Relaxed structures from a DFT study of Co on Zr's site in ZrO2 (P21/c)

They can include metastable forms and reference structures, such as a clean host or a free molecule. Learned potentials proposed many of the starting structures, and made any amorphous part.

A periodic cell (CoO48Zr23, charge +1, net moment 2 μB), relaxed in HSE06:
72
Lattice="6.0144 -5.2253 -5.2696 6.0144 5.2253 -5.2696 3.4302 0 10.5104" pbc="T T T"
O 8.575 0.929 -7.123
Zr 10.229 -0.243 -6.787
Zr 7.37 2.406 -6.38
O 9.026 -1.759 -5.973
O 10.924 1.289 -5.457
O 6.25 -1.218 -5.157
O 11.378 -1.274 -5.144
O 6.238 4.182 -4.981
O 8.131 1.686 -4.493
O 7.953 -3.817 -4.352
Zr 9.804 2.837 -4.185
Zr 9.898 -2.377 -4.143
Zr 12.098 0.238 -3.762
Zr 6.918 0.23 -3.749
O 8.588 -0.997 -3.417
O 5.472 -4.026 -2.885
O 10.501 1.335 -2.805
O 5.381 1.385 -2.752
O 5.787 -1.388 -2.533
O 10.972 -1.341 -2.536
O 5.929 3.951 -2.489
O 7.639 -4.406 -1.897
O 7.706 0.884 -1.863
O 12.84 0.948 -1.91
O 2.532 0.917 -1.81
Zr 4.229 -0.222 -1.544
Zr 9.41 -0.233 -1.549
Zr 14.57 -0.146 -1.516
Zr 6.47 -2.834 -1.15
Zr 6.54 2.365 -1.094
O 3.039 -1.697 -0.767
O 8.197 -1.737 -0.829
O 8.213 3.519 -0.774
O 10.092 1.268 -0.155
O 4.913 1.274 -0.121
O 5.383 -1.28 0.105
O 10.53 -1.266 0.095
O 7.281 -3.552 0.698
O 12.436 1.679 0.744
O 7.271 1.694 0.762
Zr 8.959 -2.39 1.051
Zr 8.964 2.856 1.12
Zr 6.057 0.215 1.504
Zr 11.214 0.229 1.494
O 7.746 -0.927 1.835
O 12.898 -0.958 1.904
O 2.522 -0.916 1.873
Co 0.931 0.035 1.854
O 7.761 4.322 1.854
O 9.685 -3.881 2.4
O 4.495 1.341 2.49
O 9.673 1.342 2.475
O 4.896 -1.334 2.737
O 10.084 -1.332 2.719
O 10.09 3.897 2.8
O 6.85 0.945 3.369
Zr 3.408 -0.23 3.746
Zr 8.519 -0.198 3.716
Zr 10.71 -2.815 4.048
Zr 5.626 -2.834 4.15
Zr 5.666 2.4 4.154
O 7.274 -1.623 4.489
O 7.373 3.569 4.492
O 9.087 -3.715 4.89
O 4.085 1.274 5.08
O 9.225 1.342 5.108
O 4.515 -1.27 5.406
O 6.427 1.717 6.018
Zr 8.136 -2.426 6.292
Zr 8.15 2.903 6.344
Zr 5.244 0.227 6.76
O 6.909 -0.913 7.112

A periodic cell (CoO48Zr23, net moment 1 μB), relaxed in HSE06:
72
Lattice="6.0144 -5.2253 -5.2696 6.0144 5.2253 -5.2696 3.4302 0 10.5104" pbc="T T T"
O 8.568 0.907 -7.088
Zr 10.249 -0.248 -6.785
Zr 7.292 -2.889 -6.362
Zr 7.347 2.433 -6.361
O 9.028 -1.78 -6
O 10.921 1.285 -5.43
O 11.365 -1.289 -5.157
O 6.237 -1.23 -5.139
O 6.258 4.087 -5.114
O 8.104 1.739 -4.457
O 7.946 -3.655 -4.338
Zr 9.807 2.833 -4.184
Zr 9.763 -2.445 -4.14
Zr 12.069 0.204 -3.761
Zr 6.912 0.235 -3.736
O 8.611 -0.909 -3.434
O 5.49 -3.974 -2.831
O 10.485 1.33 -2.796
O 5.37 1.403 -2.745
O 5.803 -1.358 -2.513
O 10.944 -1.369 -2.532
O 5.941 3.963 -2.518
O 7.697 -4.368 -1.861
O 12.807 0.896 -1.891
O 2.53 0.885 -1.828
O 7.677 0.87 -1.828
Zr 4.239 -0.216 -1.534
Zr 9.402 -0.223 -1.544
Zr 14.575 -0.172 -1.542
Zr 6.48 -2.82 -1.136
Zr 6.513 2.398 -1.093
O 8.217 -1.752 -0.831
O 3.058 -1.716 -0.78
O 8.231 3.498 -0.801
O 4.916 1.262 -0.117
O 10.083 1.269 -0.14
O 5.387 -1.277 0.114
O 10.535 -1.265 0.118
O 7.265 -3.543 0.727
O 7.262 1.719 0.783
O 12.417 1.697 0.776
Zr 8.971 -2.402 1.079
Zr 8.978 2.844 1.104
Zr 6.064 0.225 1.505
Zr 11.217 0.219 1.529
O 7.765 -0.912 1.821
Co 1.034 0.152 1.842
O 7.763 4.324 1.821
O 2.533 -0.852 1.867
O 12.926 -0.926 1.882
O 9.679 -3.902 2.425
O 4.482 1.312 2.497
O 9.661 1.335 2.493
O 4.908 -1.358 2.726
O 10.105 3.879 2.742
O 10.088 -1.363 2.752
O 6.833 0.914 3.391
Zr 8.534 -0.22 3.726
Zr 3.444 -0.234 3.752
Zr 5.638 -2.846 4.154
Zr 5.665 2.403 4.159
O 7.287 -1.661 4.467
O 7.355 3.55 4.47
O 9.037 -3.773 4.912
O 4.088 1.274 5.103
O 9.221 1.315 5.118
O 4.533 -1.267 5.384
O 6.434 1.734 6.031
Zr 8.155 -2.44 6.313
Zr 8.18 2.918 6.329
Zr 5.26 0.231 6.762
O 6.935 -0.905 7.092

A periodic cell (CoO48Zr23, charge -1, net moment 4 μB), relaxed in HSE06:
72
Lattice="6.0144 -5.2253 -5.2696 6.0144 5.2253 -5.2696 3.4302 0 10.5104" pbc="T T T"
O 8.541 0.895 -7.101
Zr 10.283 -0.222 -6.824
Zr 7.336 -2.86 -6.364
Zr 7.336 2.419 -6.361
O 9.059 -1.738 -6.056
O 10.937 1.271 -5.405
O 6.259 3.986 -5.151
O 6.242 -1.255 -5.145
O 11.385 -1.273 -5.137
O 8.046 -3.521 -4.452
O 8.108 1.721 -4.47
Zr 9.792 -2.405 -4.173
Zr 9.808 2.846 -4.178
Zr 6.912 0.221 -3.745
Zr 12.071 0.219 -3.745
O 8.628 -0.894 -3.434
O 5.387 -3.919 -2.773
O 5.356 1.326 -2.769
O 10.496 1.346 -2.774
O 5.822 -1.362 -2.519
O 10.954 -1.346 -2.518
O 5.783 3.837 -2.483
O 12.823 0.891 -1.856
O 7.713 -4.32 -1.845
O 2.538 0.879 -1.84
O 7.678 0.888 -1.84
Zr 4.248 -0.229 -1.548
Zr 9.393 -0.221 -1.538
Zr 14.58 -0.198 -1.527
Zr 6.489 -2.858 -1.136
Zr 6.478 2.396 -1.115
O 3.064 -1.735 -0.806
O 8.207 -1.724 -0.811
O 8.203 3.501 -0.806
O 4.913 1.267 -0.136
O 10.07 1.272 -0.138
O 5.38 -1.266 0.112
O 10.532 -1.264 0.114
O 7.256 -3.514 0.776
O 7.246 1.727 0.795
O 12.397 1.724 0.779
Zr 8.967 -2.395 1.081
Zr 8.963 2.847 1.091
Zr 6.056 0.224 1.51
Zr 11.211 0.229 1.526
Co 1.059 0.256 1.613
O 2.577 -0.893 1.832
O 7.768 -0.894 1.818
O 12.909 -0.894 1.817
O 7.772 4.336 1.827
O 9.666 -3.89 2.458
O 4.492 1.339 2.488
O 9.635 1.351 2.494
O 4.93 -1.343 2.735
O 10.089 -1.347 2.742
O 10.111 3.887 2.727
O 6.817 0.892 3.414
Zr 3.374 -0.217 3.718
Zr 8.532 -0.224 3.725
Zr 5.63 -2.833 4.152
Zr 5.646 2.399 4.158
O 7.328 -1.71 4.445
O 7.348 3.525 4.455
O 9.145 -3.881 5.036
O 4.075 1.275 5.116
O 9.213 1.278 5.119
O 4.52 -1.266 5.372
O 6.411 1.733 6.042
Zr 8.15 -2.45 6.339
Zr 8.157 2.891 6.349
Zr 5.233 0.223 6.763
O 6.931 -0.906 7.072

A periodic cell (CoO48Zr23, charge -2, net moment 3 μB), relaxed in HSE06:
72
Lattice="6.0144 -5.2253 -5.2696 6.0144 5.2253 -5.2696 3.4302 0 10.5104" pbc="T T T"
O 8.516 0.871 -7.085
Zr 10.292 -0.204 -6.826
Zr 7.334 2.419 -6.358
Zr 7.36 -2.875 -6.335
O 9.073 -1.728 -6.086
O 10.948 1.252 -5.381
O 6.225 3.941 -5.199
O 6.247 -1.257 -5.139
O 11.401 -1.272 -5.15
O 8.099 -3.47 -4.486
O 8.099 1.736 -4.465
Zr 9.766 -2.418 -4.194
Zr 9.816 2.864 -4.16
Zr 6.915 0.226 -3.746
Zr 12.058 0.217 -3.742
O 8.643 -0.861 -3.443
O 5.353 1.329 -2.773
O 10.494 1.352 -2.758
O 5.292 -3.873 -2.716
O 5.841 -1.351 -2.519
O 10.956 -1.335 -2.507
O 5.773 3.834 -2.496
O 2.546 0.868 -1.85
O 7.705 -4.312 -1.799
O 7.674 0.888 -1.834
O 12.817 0.886 -1.847
Zr 4.255 -0.24 -1.549
Zr 9.392 -0.219 -1.536
Zr 14.577 -0.201 -1.531
Zr 6.494 -2.878 -1.132
Zr 6.471 2.404 -1.119
O 3.074 -1.751 -0.824
O 8.213 -1.721 -0.808
O 8.204 3.492 -0.81
O 4.924 1.262 -0.144
O 10.065 1.272 -0.133
O 5.386 -1.263 0.109
O 10.534 -1.262 0.12
O 7.247 -3.494 0.811
O 7.247 1.73 0.795
O 12.385 1.734 0.791
Zr 8.971 -2.399 1.087
Zr 8.963 2.849 1.084
Zr 6.057 0.222 1.514
Zr 11.21 0.227 1.531
Co 0.951 0.187 1.61
O 2.68 -0.901 1.832
O 7.782 -0.881 1.811
O 12.912 -0.885 1.802
O 7.771 4.339 1.82
O 9.666 -3.902 2.462
O 4.508 1.348 2.487
O 9.631 1.355 2.494
O 10.088 -1.353 2.743
O 4.994 -1.341 2.75
O 10.116 3.884 2.714
O 6.829 0.897 3.414
Zr 3.351 -0.211 3.682
Zr 8.538 -0.234 3.725
Zr 5.635 2.396 4.15
Zr 5.632 -2.829 4.156
O 7.333 -1.711 4.446
O 7.324 3.528 4.447
O 9.125 -3.879 5.033
O 4.077 1.281 5.12
O 9.208 1.263 5.117
O 4.515 -1.264 5.367
O 6.41 1.729 6.037
Zr 8.148 2.887 6.338
Zr 8.157 -2.459 6.353
Zr 5.23 0.22 6.758
O 6.938 -0.903 7.064

A periodic cell (CoO48Zr23, charge -3, net moment 2 μB), relaxed in HSE06:
72
Lattice="6.0144 -5.2253 -5.2696 6.0144 5.2253 -5.2696 3.4302 0 10.5104" pbc="T T T"
O 8.497 0.842 -7.08
Zr 10.3 -0.206 -6.837
Zr 7.334 2.426 -6.369
Zr 7.365 -2.886 -6.318
O 9.083 -1.728 -6.102
O 10.951 1.237 -5.365
O 6.19 3.887 -5.28
O 11.414 -1.27 -5.152
O 6.254 -1.257 -5.146
O 8.092 -3.418 -4.471
O 8.09 1.748 -4.466
Zr 9.764 -2.409 -4.208
Zr 9.844 2.838 -4.174
Zr 6.917 0.226 -3.755
Zr 12.063 0.218 -3.736
O 8.654 -0.844 -3.452
O 5.352 1.318 -2.786
O 10.486 1.345 -2.75
O 5.205 -3.815 -2.66
O 5.854 -1.335 -2.536
O 10.951 -1.338 -2.509
O 5.745 3.794 -2.483
O 2.538 0.857 -1.851
O 7.666 0.879 -1.835
O 12.799 0.863 -1.833
O 7.712 -4.293 -1.562
Zr 4.249 -0.245 -1.57
Zr 9.39 -0.218 -1.538
Zr 14.582 -0.205 -1.544
Zr 6.465 -2.842 -1.116
Zr 6.457 2.387 -1.122
O 3.091 -1.773 -0.853
O 8.212 -1.709 -0.805
O 8.205 3.455 -0.838
O 4.915 1.253 -0.149
O 10.062 1.271 -0.135
O 5.393 -1.258 0.091
O 10.532 -1.257 0.12
O 7.237 1.734 0.801
O 12.378 1.74 0.794
O 7.201 -3.428 0.889
Zr 8.967 -2.405 1.088
Zr 8.964 2.844 1.066
Zr 6.053 0.214 1.519
Zr 11.212 0.225 1.531
O 2.768 -0.916 1.796
O 7.806 -0.852 1.8
O 12.921 -0.873 1.783
O 7.78 4.348 1.799
Co 1.063 0.193 1.874
O 9.674 -3.915 2.438
O 4.496 1.342 2.482
O 9.63 1.359 2.487
O 5.062 -1.36 2.731
O 10.086 -1.367 2.742
O 10.129 3.881 2.679
O 6.829 0.903 3.411
Zr 3.311 -0.225 3.646
Zr 8.537 -0.238 3.721
Zr 5.637 -2.825 4.146
Zr 5.629 2.391 4.149
O 7.327 -1.699 4.438
O 7.293 3.544 4.441
O 9.069 -3.832 4.957
O 9.209 1.249 5.109
O 4.094 1.286 5.122
O 4.505 -1.266 5.344
O 6.421 1.728 6.034
Zr 8.171 -2.473 6.346
Zr 8.155 2.893 6.319
Zr 5.23 0.217 6.735
O 6.944 -0.901 7.047

A periodic cell (CoO48Zr23, charge -1, net moment 4 μB), relaxed in HSE06:
72
Lattice="6.0144 -5.2253 -5.2696 6.0144 5.2253 -5.2696 3.4302 0 10.5104" pbc="T T T"
O 8.554 0.898 -7.085
Zr 10.278 -0.225 -6.805
Zr 7.343 2.434 -6.363
Zr 7.32 -2.897 -6.342
O 9.044 -1.761 -6.038
O 10.928 1.274 -5.423
O 11.37 -1.283 -5.162
O 6.236 -1.229 -5.137
O 6.248 4.071 -5.131
O 8.093 1.748 -4.46
O 7.994 -3.599 -4.397
Zr 9.717 -2.46 -4.168
Zr 9.796 2.869 -4.167
Zr 12.051 0.206 -3.762
Zr 6.909 0.239 -3.741
O 8.615 -0.885 -3.443
O 5.434 -3.952 -2.82
O 10.478 1.343 -2.787
O 5.362 1.391 -2.756
O 5.816 -1.358 -2.514
O 10.94 -1.354 -2.524
O 5.929 3.939 -2.514
O 7.679 -4.384 -1.851
O 12.801 0.893 -1.884
O 2.538 0.875 -1.844
O 7.671 0.876 -1.829
Zr 4.245 -0.226 -1.544
Zr 9.397 -0.222 -1.544
Zr 14.572 -0.174 -1.543
Zr 6.486 -2.856 -1.145
Zr 6.495 2.407 -1.1
O 8.217 -1.754 -0.834
O 3.066 -1.73 -0.805
O 8.224 3.491 -0.8
O 4.918 1.26 -0.13
O 10.076 1.266 -0.137
O 5.387 -1.273 0.108
O 10.533 -1.265 0.119
O 7.257 -3.531 0.751
O 7.258 1.719 0.783
O 12.403 1.708 0.781
Zr 8.97 -2.407 1.079
Zr 8.97 2.849 1.097
Zr 6.061 0.225 1.504
Zr 11.214 0.219 1.532
O 2.602 -0.872 1.847
O 7.771 -0.904 1.813
Co 1.006 0.13 1.849
O 7.758 4.326 1.82
O 12.929 -0.911 1.857
O 9.681 -3.908 2.423
O 4.496 1.325 2.49
O 9.655 1.342 2.492
O 10.087 -1.36 2.749
O 4.948 -1.347 2.739
O 10.104 3.88 2.731
O 6.838 0.916 3.39
Zr 3.409 -0.232 3.719
Zr 8.536 -0.228 3.724
Zr 5.653 2.403 4.147
Zr 5.634 -2.84 4.153
O 7.291 -1.667 4.46
O 7.346 3.547 4.46
O 9.037 -3.774 4.911
O 4.085 1.275 5.097
O 9.213 1.309 5.113
O 4.525 -1.267 5.378
O 6.429 1.737 6.025
Zr 8.159 -2.452 6.323
Zr 8.181 2.924 6.326
Zr 5.256 0.232 6.751
O 6.94 -0.904 7.077

A periodic cell (CoO48Zr23, charge -1, net moment 4 μB), relaxed in HSE06:
72
Lattice="6.0144 -5.2253 -5.2696 6.0144 5.2253 -5.2696 3.4302 0 10.5104" pbc="T T T"
O 8.557 0.917 -7.104
Zr 10.269 -0.239 -6.809
Zr 7.331 2.433 -6.36
Zr 7.344 -2.88 -6.341
O 9.058 -1.723 -6.062
O 10.927 1.282 -5.428
O 11.385 -1.272 -5.148
O 6.232 -1.234 -5.14
O 6.233 4.013 -5.144
O 8.057 -3.494 -4.461
O 8.098 1.744 -4.459
Zr 9.745 -2.432 -4.182
Zr 9.799 2.855 -4.179
Zr 12.058 0.209 -3.756
Zr 6.914 0.229 -3.743
O 8.629 -0.873 -3.439
O 5.478 -3.977 -2.822
O 5.358 1.331 -2.77
O 10.486 1.346 -2.791
O 5.812 -1.38 -2.518
O 10.951 -1.342 -2.51
O 5.805 3.841 -2.479
O 2.548 0.883 -1.852
O 12.81 0.895 -1.876
O 7.712 -4.352 -1.821
O 7.673 0.877 -1.831
Zr 4.247 -0.232 -1.552
Zr 9.397 -0.221 -1.543
Zr 14.574 -0.186 -1.533
Zr 6.488 -2.844 -1.129
Zr 6.481 2.389 -1.106
O 3.055 -1.721 -0.793
O 8.211 -1.741 -0.823
O 8.215 3.495 -0.807
O 4.92 1.26 -0.137
O 10.078 1.272 -0.142
O 5.382 -1.273 0.11
O 10.527 -1.266 0.122
O 7.252 -3.519 0.767
O 7.254 1.722 0.791
O 12.414 1.707 0.769
Zr 8.971 -2.398 1.088
Zr 8.963 2.85 1.093
Zr 6.059 0.23 1.508
Zr 11.212 0.227 1.528
O 7.765 -0.901 1.816
O 12.912 -0.901 1.833
Co 1.015 0.155 1.842
O 7.765 4.333 1.822
O 2.584 -0.854 1.854
O 9.676 -3.9 2.435
O 4.495 1.331 2.49
O 9.645 1.349 2.489
O 4.933 -1.35 2.731
O 10.085 -1.348 2.748
O 10.105 3.885 2.732
O 6.829 0.909 3.397
Zr 3.42 -0.231 3.733
Zr 8.536 -0.224 3.721
Zr 5.635 -2.845 4.149
Zr 5.646 2.404 4.148
O 7.305 -1.682 4.454
O 7.334 3.543 4.46
O 9.075 -3.807 4.946
O 4.079 1.274 5.107
O 9.216 1.294 5.111
O 4.524 -1.269 5.375
O 6.419 1.725 6.026
Zr 8.162 -2.454 6.313
Zr 8.156 2.896 6.339
Zr 5.246 0.227 6.76
O 6.929 -0.92 7.08

A periodic cell (CoO48Zr23, charge +1, net moment 4 μB), relaxed in HSE06:
72
Lattice="6.0144 -5.2253 -5.2696 6.0144 5.2253 -5.2696 3.4302 0 10.5104" pbc="T T T"
O 8.572 0.957 -7.13
Zr 10.231 -0.255 -6.799
Zr 7.361 2.419 -6.368
O 9.048 -1.71 -6.005
O 10.921 1.309 -5.454
O 6.248 -1.221 -5.165
O 11.402 -1.252 -5.13
O 6.225 4.15 -4.986
O 8.053 -3.594 -4.451
O 8.133 1.709 -4.468
Zr 9.905 -2.358 -4.156
Zr 9.856 2.779 -4.225
Zr 6.921 0.22 -3.751
Zr 12.117 0.227 -3.753
O 8.602 -0.983 -3.421
O 5.51 -4.055 -2.897
O 5.369 1.298 -2.763
O 10.509 1.317 -2.807
O 5.792 -1.42 -2.543
O 10.984 -1.345 -2.524
O 5.777 3.809 -2.442
O 7.667 -4.393 -1.857
O 7.699 0.868 -1.855
O 12.84 0.933 -1.889
O 2.539 0.913 -1.797
Zr 4.244 -0.232 -1.553
Zr 9.415 -0.229 -1.548
Zr 14.579 -0.15 -1.504
Zr 6.498 -2.828 -1.151
Zr 6.514 2.35 -1.103
O 8.207 -1.737 -0.826
O 8.215 3.504 -0.814
O 3.04 -1.692 -0.747
O 10.086 1.276 -0.156
O 4.911 1.275 -0.123
O 5.398 -1.274 0.094
O 10.527 -1.262 0.1
O 7.272 -3.53 0.723
O 12.434 1.69 0.737
O 7.258 1.709 0.785
Zr 8.963 -2.382 1.068
Zr 8.959 2.851 1.108
Zr 6.052 0.223 1.509
Zr 11.209 0.239 1.502
O 2.435 -0.862 1.831
O 7.738 -0.922 1.838
O 7.783 4.335 1.847
O 12.876 -0.933 1.873
Co 0.938 -0.006 1.862
O 9.69 -3.874 2.41
O 4.476 1.332 2.487
O 9.652 1.352 2.479
O 4.843 -1.349 2.705
O 10.078 -1.316 2.72
O 10.1 3.901 2.794
O 6.824 0.927 3.386
Zr 8.521 -0.193 3.716
Zr 3.42 -0.212 3.772
Zr 5.63 -2.835 4.147
Zr 10.738 -2.806 4.056
Zr 5.667 2.409 4.163
O 7.275 -1.63 4.481
O 7.378 3.549 4.492
O 9.104 -3.727 4.897
O 4.085 1.272 5.093
O 9.231 1.335 5.116
O 4.513 -1.262 5.393
O 6.415 1.718 6.039
Zr 8.145 -2.437 6.282
Zr 8.129 2.875 6.372
Zr 5.24 0.216 6.774
O 6.904 -0.928 7.114

A periodic cell (CoO48Zr23, net moment 3 μB), relaxed in HSE06:
72
Lattice="6.0144 -5.2253 -5.2696 6.0144 5.2253 -5.2696 3.4302 0 10.5104" pbc="T T T"
O 8.568 0.924 -7.108
Zr 10.249 -0.269 -6.8
Zr 7.3 -2.864 -6.384
Zr 7.336 2.436 -6.362
O 9.037 -1.752 -6.022
O 10.916 1.288 -5.438
O 6.238 -1.234 -5.152
O 11.371 -1.278 -5.133
O 6.248 4.039 -5.13
O 8.104 1.745 -4.452
O 7.991 -3.579 -4.408
Zr 9.799 -2.411 -4.156
Zr 9.813 2.817 -4.198
Zr 12.076 0.207 -3.755
Zr 6.91 0.224 -3.745
O 8.617 -0.908 -3.436
O 5.529 -3.967 -2.84
O 5.363 1.335 -2.764
O 10.487 1.328 -2.794
O 5.8 -1.374 -2.525
O 10.954 -1.358 -2.526
O 5.803 3.851 -2.471
O 12.812 0.891 -1.882
O 7.675 -4.405 -1.815
O 2.532 0.891 -1.835
O 7.674 0.866 -1.829
Zr 4.237 -0.215 -1.553
Zr 9.399 -0.222 -1.547
Zr 14.579 -0.182 -1.534
Zr 6.469 -2.802 -1.117
Zr 6.491 2.387 -1.11
O 8.217 -1.767 -0.843
O 3.055 -1.712 -0.776
O 8.225 3.492 -0.817
O 4.91 1.265 -0.126
O 10.081 1.27 -0.142
O 5.39 -1.276 0.1
O 10.524 -1.265 0.109
O 7.254 -3.525 0.744
O 7.247 1.729 0.794
O 12.421 1.703 0.763
Zr 8.969 -2.399 1.078
Zr 8.964 2.843 1.094
Zr 6.061 0.231 1.506
Zr 11.211 0.228 1.524
O 7.764 -0.898 1.806
O 12.903 -0.908 1.85
Co 1.11 0.27 1.806
O 7.772 4.334 1.817
O 2.55 -0.827 1.869
O 9.674 -3.892 2.427
O 4.468 1.32 2.496
O 9.644 1.347 2.49
O 4.908 -1.36 2.716
O 10.084 -1.347 2.741
O 10.109 3.886 2.733
O 6.814 0.902 3.396
Zr 8.531 -0.21 3.719
Zr 3.458 -0.246 3.767
Zr 5.639 -2.852 4.147
Zr 5.66 2.409 4.162
O 7.295 -1.67 4.45
O 7.35 3.542 4.464
O 9.066 -3.789 4.927
O 4.083 1.268 5.109
O 9.222 1.301 5.114
O 4.535 -1.273 5.375
O 6.423 1.733 6.035
Zr 8.15 -2.433 6.292
Zr 8.167 2.903 6.348
Zr 5.248 0.23 6.764
O 6.924 -0.914 7.085

A periodic cell (CoO48Zr23, net moment 5 μB), relaxed in HSE06:
72
Lattice="6.0144 -5.2253 -5.2696 6.0144 5.2253 -5.2696 3.4302 0 10.5104" pbc="T T T"
O 8.549 0.92 -7.112
Zr 10.25 -0.222 -6.818
Zr 7.337 2.422 -6.36
O 9.049 -1.728 -6.017
O 10.933 1.287 -5.422
O 6.261 -1.262 -5.148
O 11.402 -1.259 -5.144
O 6.228 4.019 -5.113
O 8.071 -3.664 -4.46
O 8.121 1.706 -4.472
Zr 9.902 -2.355 -4.169
Zr 9.829 2.828 -4.189
Zr 6.913 0.217 -3.749
Zr 12.098 0.246 -3.747
O 8.596 -0.987 -3.42
O 5.421 -3.975 -2.814
O 5.365 1.323 -2.766
O 10.501 1.342 -2.791
O 5.811 -1.383 -2.526
O 10.971 -1.33 -2.531
O 5.809 3.847 -2.494
O 7.698 0.888 -1.864
O 12.833 0.924 -1.874
O 7.739 -4.293 -1.835
O 2.531 0.899 -1.793
Zr 4.245 -0.236 -1.543
Zr 9.403 -0.226 -1.54
Zr 14.577 -0.182 -1.518
Zr 6.503 -2.863 -1.151
Zr 6.504 2.373 -1.119
O 3.048 -1.72 -0.782
O 8.197 -1.695 -0.797
O 8.204 3.515 -0.808
O 4.91 1.28 -0.132
O 10.077 1.278 -0.15
O 5.374 -1.26 0.11
O 10.533 -1.257 0.103
O 7.262 -3.507 0.763
O 7.253 1.716 0.773
O 12.413 1.707 0.761
Zr 8.963 -2.38 1.067
Zr 8.96 2.855 1.098
Zr 6.057 0.221 1.51
Zr 11.208 0.241 1.509
O 2.539 -0.892 1.842
O 7.755 -0.903 1.835
O 12.893 -0.918 1.848
Co 0.947 -0.007 1.754
O 7.772 4.336 1.839
O 9.68 -3.877 2.431
O 4.505 1.356 2.484
O 9.646 1.357 2.485
O 4.905 -1.333 2.731
O 10.082 -1.329 2.727
O 10.104 3.897 2.753
O 6.831 0.919 3.397
Zr 3.381 -0.193 3.741
Zr 8.517 -0.211 3.724
Zr 5.626 -2.823 4.148
Zr 10.728 -2.82 4.073
Zr 5.651 2.401 4.157
O 7.303 -1.664 4.475
O 7.338 3.545 4.472
O 9.126 -3.8 4.96
O 4.083 1.283 5.108
O 9.217 1.284 5.118
O 4.514 -1.261 5.389
O 6.413 1.714 6.037
Zr 8.149 -2.454 6.326
Zr 8.13 2.875 6.346
Zr 5.232 0.214 6.77
O 6.918 -0.914 7.101

A periodic cell (CoO48Zr23, charge +1, net moment 4 μB), relaxed in DD-RSH-CAM:
72
Lattice="6.0144 -5.2253 -5.2696 6.0144 5.2253 -5.2696 3.4302 0 10.5104" pbc="T T T"
O 8.571 0.93 -7.13
Zr 10.214 -0.233 -6.79
Zr 7.331 2.433 -6.373
O 9.024 -1.752 -5.968
O 10.92 1.303 -5.436
O 6.201 3.98 -5.16
O 6.25 -1.26 -5.146
O 11.375 -1.259 -5.147
O 8.114 1.699 -4.499
O 7.994 -3.728 -4.27
Zr 9.767 2.842 -4.172
Zr 9.9 -2.356 -4.143
Zr 6.912 0.228 -3.756
Zr 12.098 0.233 -3.766
O 8.583 -0.992 -3.407
O 5.515 -3.965 -2.818
O 10.515 1.333 -2.809
O 5.385 1.379 -2.77
O 5.767 -1.342 -2.528
O 10.95 -1.337 -2.535
O 5.872 3.925 -2.503
O 7.714 0.916 -1.892
O 12.869 0.959 -1.948
O 2.522 0.925 -1.822
O 7.739 -4.292 -1.659
Zr 4.204 -0.201 -1.553
Zr 9.395 -0.221 -1.549
Zr 14.578 -0.193 -1.534
Zr 6.401 -2.735 -1.1
Zr 6.533 2.375 -1.118
O 3.03 -1.686 -0.758
O 8.151 -1.658 -0.782
O 8.212 3.535 -0.768
O 10.116 1.264 -0.163
O 4.923 1.285 -0.136
O 5.359 -1.271 0.116
O 10.507 -1.277 0.105
O 7.315 -3.598 0.63
O 7.279 1.682 0.736
O 12.456 1.662 0.728
Zr 8.966 -2.382 1.048
Zr 8.962 2.849 1.1
Zr 6.076 0.228 1.5
Zr 11.227 0.231 1.504
O 7.734 -0.954 1.85
Co 0.892 0.034 1.839
O 2.531 -0.89 1.923
O 12.904 -0.947 1.896
O 7.747 4.294 1.858
O 9.689 -3.873 2.401
O 4.511 1.335 2.477
O 9.673 1.343 2.467
O 4.923 -1.355 2.737
O 10.079 -1.334 2.728
O 10.089 3.895 2.734
O 6.851 0.937 3.355
Zr 8.516 -0.213 3.713
Zr 3.488 -0.275 3.766
Zr 5.658 -2.859 4.141
Zr 10.706 -2.814 4.053
Zr 5.661 2.4 4.149
O 7.299 -1.649 4.496
O 7.297 3.587 4.489
O 9.14 -3.788 4.933
O 4.114 1.261 5.087
O 9.225 1.279 5.097
O 4.525 -1.28 5.383
O 6.435 1.701 5.998
Zr 8.139 -2.434 6.295
Zr 8.134 2.883 6.311
Zr 5.241 0.227 6.755
O 6.9 -0.917 7.111

A periodic cell (CoO48Zr23, net moment 3 μB), relaxed in DD-RSH-CAM with forces of up to 0.20 eV/Å left:
72
Lattice="6.0144 -5.2253 -5.2696 6.0144 5.2253 -5.2696 3.4302 0 10.5104" pbc="T T T"
O 8.564 0.927 -7.138
Zr 10.25 -0.223 -6.812
Zr 7.339 2.413 -6.36
O 9.052 -1.705 -6.009
O 10.928 1.279 -5.389
O 6.197 3.917 -5.168
O 6.271 -1.303 -5.123
O 11.41 -1.25 -5.125
O 8.13 -3.616 -4.474
O 8.118 1.686 -4.497
Zr 9.925 -2.334 -4.162
Zr 9.772 2.852 -4.146
Zr 6.917 0.212 -3.751
Zr 12.096 0.256 -3.741
O 8.596 -0.993 -3.403
O 5.368 1.311 -2.779
O 10.517 1.345 -2.77
O 5.457 -3.903 -2.707
O 5.782 -1.335 -2.511
O 10.953 -1.326 -2.509
O 5.75 3.825 -2.474
O 7.711 0.917 -1.889
O 12.871 0.944 -1.9
O 7.825 -4.154 -1.8
O 2.528 0.92 -1.81
Zr 4.213 -0.213 -1.546
Zr 9.384 -0.228 -1.534
Zr 14.569 -0.211 -1.522
Zr 6.381 -2.774 -1.087
Zr 6.502 2.384 -1.137
O 3.03 -1.699 -0.757
O 8.154 -1.679 -0.78
O 8.188 3.544 -0.768
O 4.923 1.294 -0.149
O 10.106 1.264 -0.144
O 5.348 -1.257 0.125
O 10.5 -1.279 0.113
O 7.274 -3.539 0.717
O 7.274 1.691 0.748
O 12.451 1.678 0.752
Zr 8.95 -2.385 1.061
Zr 8.95 2.849 1.102
Zr 6.08 0.232 1.511
Zr 11.216 0.236 1.519
Co 0.857 0.041 1.563
O 2.617 -0.934 1.937
O 7.751 -0.928 1.854
O 12.887 -0.921 1.853
O 7.755 4.307 1.868
O 9.683 -3.869 2.431
O 4.543 1.354 2.468
O 9.657 1.363 2.485
O 10.076 -1.321 2.74
O 10.098 3.907 2.742
O 4.993 -1.346 2.768
O 6.853 0.93 3.383
Zr 3.458 -0.3 3.715
Zr 8.516 -0.219 3.73
Zr 10.73 -2.808 4.076
Zr 5.661 -2.853 4.162
Zr 5.646 2.393 4.159
O 7.329 -1.674 4.509
O 7.295 3.564 4.495
O 9.182 -3.867 5.013
O 9.228 1.241 5.114
O 4.077 1.253 5.082
O 4.517 -1.29 5.39
O 6.407 1.695 6.025
Zr 8.15 -2.448 6.348
Zr 8.109 2.863 6.357
Zr 5.216 0.209 6.769
O 6.896 -0.927 7.117
